Relaxed structures: SnSi7C2Ge6

One point defect at a time was put into SnSi7C2Ge6: Si vacancy (next to 2 C and 2 Ge); Cu interstitial; O interstitial. The perfect cell has 32 atoms. Its lattice was held, and the atoms relaxed.

SnSi7C2Ge6 (Imm2), relaxed in PBEsol:
{"group": "Imm2", "cell": {"a": 7.542, "b": 7.547, "c": 10.564}, "sites": [["C", "4c", 0.2458, 0.5, 0.8747], ["Ge", "4c", 0.2259, 0, 0.8598], ["Ge", "4d", 0, 0.2382, 0.6314], ["Ge", "4d", 0, 0.254, 0.1302], ["Si", "2a", 0, 0, 0.0074], ["Si", "2a", 0, 0, 0.4762], ["Si", "2b", 0, 0.5, 0.9753], ["Si", "8e", 0.2473, 0.2859, 0.7646], ["Sn", "2b", 0, 0.5, 0.4902]]}

A neutral Si vacancy (next to 2 C and 2 Ge) in SnSi7C2Ge6 (Imm2), 32-atom cell, relaxed in r2SCAN:
{"group": "Pmm2", "cell": {"a": 7.538, "b": 7.583, "c": 10.652}, "sites": [["C", "2g", 0, 0.305, 0.6511], ["C", "2h", 0.5, 0.2533, 0.1287], ["Ge", "2e", 0.2023, 0, 0.361], ["Ge", "2e", 0.2485, 0, 0.8689], ["Ge", "2f", 0.242, 0.5, 0.3737], ["Ge", "2f", 0.2808, 0.5, 0.8713], ["Ge", "2g", 0, 0.2373, 0.1336], ["Ge", "2h", 0.5, 0.2634, 0.6298], ["Si", "1a", 0, 0, 0.9967], ["Si", "1b", 0, 0.5, 0.5385], ["Si", "1c", 0.5, 0, 0.02], ["Si", "1d", 0.5, 0.5, 0.0326], ["Si", "1d", 0.5, 0.5, 0.4924], ["Si", "4i", 0.2135, 0.2567, 0.7343], ["Si", "4i", 0.2846, 0.2485, 0.2365], ["Sn", "1b", 0, 0.5, 0.9917], ["Sn", "1c", 0.5, 0, 0.4844]]}

A neutral Si vacancy (next to 2 C and 2 Ge) in SnSi7C2Ge6 (Imm2), 32-atom cell, relaxed in PBEsol:
{"group": "Pmm2", "cell": {"a": 7.542, "b": 7.547, "c": 10.564}, "sites": [["C", "2e", 0.3019, 0, 0.3512], ["C", "2f", 0.2499, 0.5, 0.8713], ["Ge", "2e", 0.2371, 0, 0.8643], ["Ge", "2f", 0.2598, 0.5, 0.3705], ["Ge", "2g", 0, 0.1901, 0.6354], ["Ge", "2g", 0, 0.2514, 0.1299], ["Ge", "2h", 0.5, 0.2407, 0.6268], ["Ge", "2h", 0.5, 0.2859, 0.1302], ["Si", "1a", 0, 0, 0.0039], ["Si", "1b", 0, 0.5, 0.9754], ["Si", "1c", 0.5, 0, 0.4616], ["Si", "1d", 0.5, 0.5, 0.508], ["Si", "1d", 0.5, 0.5, 0.9625], ["Si", "4i", 0.246, 0.287, 0.7623], ["Si", "4i", 0.2547, 0.2122, 0.2668], ["Sn", "1b", 0, 0.5, 0.5258], ["Sn", "1c", 0.5, 0, 0.0112]]}

A neutral Cu interstitial in SnSi7C2Ge6 (Imm2), 32-atom cell, relaxed in r2SCAN:
33
Lattice="0 7.5833 0 7.5383 0 0 0 0 -10.6523" pbc="T T T"
Si 0 0.017 -10.618
Sn 0 3.917 -10.523
Si 3.769 0.01 -10.439
Si 3.769 3.893 -10.346
C 3.769 2.011 -9.256
C 3.769 5.698 -9.333
Ge 0 1.826 -9.173
Ge 0 5.907 -9.016
Si 2.134 1.977 -8.106
Si 5.404 1.977 -8.106
Si 2.217 5.741 -8.113
Si 5.321 5.741 -8.113
Ge 1.848 0.053 -6.739
Ge 5.69 0.053 -6.739
Ge 1.835 3.857 -6.62
Ge 5.704 3.857 -6.62
Si 0 6.343 -5.762
Si 3.769 3.827 -5.34
Sn 3.769 0.109 -5.177
Cu 0 1.011 -5.211
Si 0 3.757 -4.919
C 0 5.504 -3.931
Ge 3.769 5.595 -3.856
Ge 3.769 2.137 -3.757
C 0 2.281 -3.694
Si 1.63 5.707 -2.784
Si 5.908 5.707 -2.784
Si 1.618 2.046 -2.679
Si 5.921 2.046 -2.679
Ge 1.861 0.055 -1.352
Ge 5.677 0.055 -1.352
Ge 2.015 3.898 -1.299
Ge 5.523 3.898 -1.299

A neutral Cu interstitial in SnSi7C2Ge6 (Imm2), 32-atom cell, relaxed in PBEsol:
33
Lattice="0 7.5422 0 7.5468 0 0 0 0 -10.5642" pbc="T T T"
Si 0 7.524 -10.548
Sn 0 4 -10.371
Si 3.773 7.54 -10.323
Si 3.773 3.871 -10.244
C 3.773 5.682 -9.285
C 3.773 2.014 -9.223
Ge 0 1.818 -9.133
Ge 0 5.96 -8.793
Si 2.148 1.983 -8.091
Si 5.398 1.983 -8.091
Si 2.269 5.733 -8.037
Si 5.277 5.733 -8.037
Ge 1.856 0.099 -6.672
Ge 5.69 0.099 -6.672
Ge 1.812 3.836 -6.584
Ge 5.734 3.836 -6.584
Si 0 6.244 -5.792
Si 3.773 3.773 -5.336
Cu 0 0.969 -5.184
Sn 3.773 0.141 -5.082
Si 0 3.692 -4.872
C 0 5.449 -3.937
Ge 3.773 5.528 -3.83
C 0 2.221 -3.668
Ge 3.773 2.176 -3.646
Si 1.614 5.657 -2.799
Si 5.933 5.657 -2.799
Si 1.594 2.017 -2.626
Si 5.953 2.017 -2.626
Ge 1.885 0.016 -1.344
Ge 5.662 0.016 -1.344
Ge 2.004 3.885 -1.271
Ge 5.543 3.885 -1.271

A neutral O interstitial in SnSi7C2Ge6 (Imm2), 32-atom cell, relaxed in r2SCAN:
33
Lattice="0 7.5833 0 7.5383 0 0 0 0 -10.6523" pbc="T T T"
Sn 7.535 3.78 -10.585
Si 7.525 7.548 -10.636
Si 3.756 0.237 -10.489
Si 3.756 3.758 -10.345
C 3.756 1.92 -9.312
Ge 7.527 1.748 -9.186
C 3.753 5.304 -9.211
Ge 7.526 5.779 -9.143
Si 5.347 5.492 -8.156
Si 2.108 1.807 -8.109
Si 5.407 1.807 -8.112
Si 2.164 5.5 -8.149
Ge 5.643 7.383 -6.85
Ge 1.891 7.392 -6.833
Ge 1.838 3.689 -6.627
Ge 5.674 3.686 -6.627
Si 7.53 7.186 -5.357
Sn 3.775 0.088 -5.253
Si 3.756 3.819 -5.346
Si 7.526 3.878 -5.006
O 7.488 1.13 -4.727
C 7.527 5.647 -4.006
Ge 3.758 5.601 -3.891
Ge 3.76 2.09 -3.821
C 7.521 2.228 -3.807
Si 1.651 5.749 -2.802
Si 5.864 5.751 -2.8
Si 1.653 2.063 -2.705
Si 5.859 2.075 -2.692
Ge 1.843 0.09 -1.372
Ge 5.67 0.095 -1.373
Ge 2.006 3.908 -1.343
Ge 5.516 3.918 -1.328

A neutral O interstitial in SnSi7C2Ge6 (Imm2), 32-atom cell, relaxed in PBEsol:
33
Lattice="0 7.5422 0 7.5468 0 0 0 0 -10.5642" pbc="T T T"
Sn 0.16 3.873 -10.433
Si 3.734 0.167 -10.343
Si 3.782 3.691 -10.252
C 3.742 1.906 -9.247
C 3.695 5.263 -9.177
Ge 7.537 1.77 -9.121
Ge 7.5 5.882 -8.958
Si 5.386 1.792 -8.091
Si 5.277 5.391 -8.13
Si 2.158 5.471 -8.062
Si 2.119 1.763 -8.048
Ge 5.743 7.297 -6.891
Ge 2.021 7.352 -6.691
Ge 1.79 3.64 -6.588
Ge 5.667 3.629 -6.574
Si 3.723 3.817 -5.337
Si 0.038 7.116 -5.317
Sn 3.971 0.179 -5.175
Si 7.51 3.848 -4.959
O 7.324 1.123 -4.731
C 7.517 5.603 -3.977
Ge 3.756 5.595 -3.875
C 7.475 2.187 -3.805
Ge 3.747 2.166 -3.709
Si 1.624 5.718 -2.823
Si 5.868 5.697 -2.778
Si 1.579 1.997 -2.714
Si 5.874 2.094 -2.621
Ge 1.848 0.058 -1.357
Ge 5.61 0.082 -1.376
Ge 2.1 3.865 -1.418
Ge 5.628 3.919 -1.213
Si 7.493 7.532 -0.025
